Relaxed structures: KTeOF3

One point defect at a time was put into KTeOF3: F vacancy (site 1 of 3); K vacancy. The perfect cell has 24 atoms. Its lattice was held, and the atoms relaxed.

KTeOF3 (P21), relaxed in HSE06:
{"group": "P2_1", "cell": {"a": 6.149, "b": 4.867, "c": 7.9, "beta": 90.34}, "sites": [["F", "2a", 0.1118, 0.6449, 0.9574], ["F", "2a", 0.4262, 0.7638, 0.1577], ["F", "2a", 0.4466, 0.3391, 0.3503], ["K", "2a", 0.2305, 0.4783, 0.6362], ["O", "2a", 0.0462, 0.5542, 0.3067], ["Te", "2a", 0.2434, 0.443, 0.1565]]}

KTeOF3 (P21), relaxed in PBEsol:
{"group": "P2_1", "cell": {"a": 6.03, "b": 4.752, "c": 7.801, "beta": 91.48}, "sites": [["F", "2a", 0.085, 0.6213, 0.9401], ["F", "2a", 0.4099, 0.7963, 0.1402], ["F", "2a", 0.4755, 0.3684, 0.3443], ["K", "2a", 0.2426, 0.4495, 0.633], ["O", "2a", 0.0482, 0.5469, 0.3089], ["Te", "2a", 0.2437, 0.4409, 0.1506]]}

KTeOF3 (P21), relaxed in r2SCAN+D4:
{"group": "P2_1", "cell": {"a": 5.929, "b": 4.696, "c": 7.83, "beta": 90.45}, "sites": [["F", "2a", 0.0995, 0.6193, 0.9513], ["F", "2a", 0.4068, 0.8041, 0.1532], ["F", "2a", 0.4829, 0.3838, 0.3505], ["K", "2a", 0.2335, 0.4571, 0.6348], ["O", "2a", 0.0428, 0.5221, 0.3093], ["Te", "2a", 0.2545, 0.4369, 0.1554]]}

A neutral F vacancy (site 1 of 3) in KTeOF3 (P21), 24-atom cell, spin-polarized, relaxed in HSE06:
23
Lattice="6.0575 4.8675 1.0584 -6.0575 4.8675 -1.0584 -1.314 4.8675 7.7903" pbc="T T T"
F 0.608 9.065 0.446
F -2.828 5.957 0.689
Te -1.741 2.829 0.945
Te -1.666 7.48 0.921
F 3.506 5.967 1.907
F -3.156 7.967 2.234
O -0.694 6.806 2.254
O -0.661 2.594 2.352
K 0.909 10.041 3.102
K 1.008 4.976 3.169
F 2.739 8.019 3.208
K -2.216 7.207 4.703
O -0.582 9.314 5.265
O -0.613 4.767 5.469
F 1.91 5.694 5.576
F 2.038 10.105 5.595
K 3.625 7.783 5.773
Te -5.633 10.056 5.803
F -4.598 8.442 5.902
Te 0.246 9.868 6.774
F 1.397 8.296 7.221
F -1.976 11.386 7.245
F -1.768 6.853 7.433

A neutral F vacancy (site 1 of 3) in KTeOF3 (P21), 24-atom cell, spin-polarized, relaxed in PBEsol:
23
Lattice="5.9295 4.7522 1.0968 -5.9295 4.7522 -1.0968 -1.2208 4.7522 7.7047" pbc="T T T"
F -2.696 5.726 0.542
F 0.433 8.879 0.566
Te -1.637 2.818 0.878
Te -1.603 7.339 0.857
F 3.493 5.79 1.916
O -0.642 6.626 2.2
F -3.16 7.7 2.172
O -0.563 2.595 2.316
K 0.963 9.931 3.127
K 1.041 4.897 3.165
F 2.687 7.897 3.173
K -2.157 7.053 4.62
O -0.58 9.123 5.214
O -0.573 4.635 5.41
F 1.986 5.498 5.579
F 2.044 9.852 5.612
K 3.566 7.612 5.706
Te -5.491 9.811 5.747
F -4.51 8.123 5.908
Te 0.212 9.62 6.78
F -1.744 11.216 7.036
F 1.337 7.983 7.222
F -1.556 6.687 7.253

A neutral F vacancy (site 1 of 3) in KTeOF3 (P21), 24-atom cell, spin-polarized, relaxed in r2SCAN:
23
Lattice="5.9264 4.7154 1.0476 -5.9264 4.7154 -1.0476 -1.292 4.7154 7.748" pbc="T T T"
F 0.488 8.844 0.437
F -2.703 5.663 0.806
Te -1.726 2.745 0.92
Te -1.697 7.331 0.922
F 3.515 5.658 1.837
F -3.246 7.719 2.202
O -0.625 2.552 2.327
O -0.673 6.864 2.316
K 1.004 5.002 3.142
K 0.855 9.672 3.065
F 2.589 7.59 3.197
F -3.902 10.054 4.533
K -2.244 7.09 4.674
O -0.651 9.201 5.246
O -0.594 4.705 5.412
F 2.043 9.727 5.525
K 3.662 7.434 5.742
Te -5.476 9.749 5.787
F -4.601 8.022 5.919
Te 0.284 9.576 6.76
F 1.338 7.867 7.034
F -1.682 6.724 7.34
F -1.891 11.046 7.282

A neutral F vacancy (site 1 of 3) in KTeOF3 (P21), 24-atom cell, spin-polarized, relaxed in r2SCAN+D4:
23
Lattice="5.8395 4.6955 1.0267 -5.8395 4.6955 -1.0267 -1.2956 4.6955 7.7222" pbc="T T T"
F 0.42 8.844 0.419
Te -1.72 2.729 0.917
F -2.626 5.598 0.873
Te -1.691 7.314 0.93
F 3.488 5.599 1.834
F -3.261 7.675 2.187
O -0.598 2.577 2.31
O -0.659 6.948 2.348
K 0.822 9.618 3.04
K 0.958 5.011 3.12
F 2.52 7.508 3.191
F -3.814 9.928 4.538
K -2.246 7.114 4.661
O -0.683 9.262 5.22
O -0.617 4.729 5.377
F 2.028 9.67 5.484
K 3.657 7.34 5.717
Te -5.41 9.704 5.78
F -4.619 7.935 5.911
Te 0.294 9.527 6.732
F 1.293 7.762 6.903
F -1.667 6.728 7.303
F -1.837 10.992 7.321
